Computed properties of Re3Mn3Pt2 (P-6m2)

The starting structure is that of Mn3Pt (P6_3/mmc), with half of the Mn replaced by Re in one ordered arrangement.

How was it computed?
Structure relaxed by PBEsol in the program VASP. Relaxed separately: the machine-learned potential PET-OMat-S.

Computing times, on virtual CPUs of a shared server
Method | k-points | One run
PBEsol (VASP) | 8×8×9 | 1.7 min on 2 CPUs
revTPSS (VASP) | 8×8×9 | 3.9 min on 4 CPUs
PET-OMat-S | n/a | under 1 s on 1 CPU
One run is the wall time to compute the 8-atom cell from scratch, at fixed geometry with those k-points, plus any analysis of its bands, orbitals and charges, which differs between methods.

The density of states is a broadened average over interpolated bands, and can be 20% or more from the value at the Fermi level itself. The orbitals' densities at the program's own Fermi level add up to more than the PBEsol density of states. Two such values in three are over 10% too low, and some by half. The properties listed below are for a state with no moment on Mn. The formation energy's elemental references include antiferromagnetic fcc Mn.

Where are the atoms?
The crystal is hexagonal, P-6m2 (No. 187), with a = 5.393 Å, c = 4.203 Å. Its sites are Mn 3k (0.1813, 0.3627, 1/2); Re 3j (0.0187, 0.5094, 0); Pt 1f (2/3, 1/3, 1/2), 1a (0, 0, 0).

What does the calculation predict?
Method | Formation energy (eV/atom) | Volume per atom (Å³) | Bulk modulus (GPa) | Density of states at E_F (states/eV per atom)
PBEsol | −0.181 | 13.23 | n/a | 0.42
PET-OMat-S | −0.139 | 13.59 | 265 | n/a

It has no band gap in PBEsol, and the states at the Fermi level are mainly Mn d and Re d.

What is known of its stability?
At 0 K, PET-OMat-S finds no imaginary vibration in a supercell of 64 atoms.